Relaxed structures: MnPd

One point defect at a time was put into MnPd: Pd vacancy; Mn-on-Pd antisite. The perfect cell has 32 atoms. Its lattice was held, and the atoms relaxed.

A neutral Pd vacancy in MnPd (Pm-3m), 32-atom cell, spin-polarized, relaxed in PBE (VASP):
{"group": "Fm-3m", "cell": {"a": 12.428}, "sites": [["Mn", "32f", 0.1201, 0.1201, 0.3799], ["Mn", "32f", 0.1257, 0.1257, 0.1257], ["Pd", "4a", 0, 0, 0], ["Pd", "8c", 0.25, 0.25, 0.25], ["Pd", "24d", 0, 0.25, 0.25], ["Pd", "24e", 0, 0, 0.2471]]}

A neutral Mn-on-Pd antisite in MnPd (Pm-3m), 32-atom cell, spin-polarized, relaxed in PBE (VASP):
{"group": "F-43m", "cell": {"a": 12.428}, "sites": [["Mn", "4a", 0, 0, 0], ["Mn", "16e", 0.1235, 0.1235, 0.8765], ["Mn", "16e", 0.1243, 0.1243, 0.6243], ["Mn", "16e", 0.1248, 0.1248, 0.3752], ["Mn", "16e", 0.1272, 0.1272, 0.1272], ["Pd", "4b", 0, 0, 0.5], ["Pd", "4c", 0.25, 0.25, 0.25], ["Pd", "4d", 0.25, 0.25, 0.75], ["Pd", "24f", 0, 0, 0.2474], ["Pd", "24g", 0.0018, 0.25, 0.75]]}
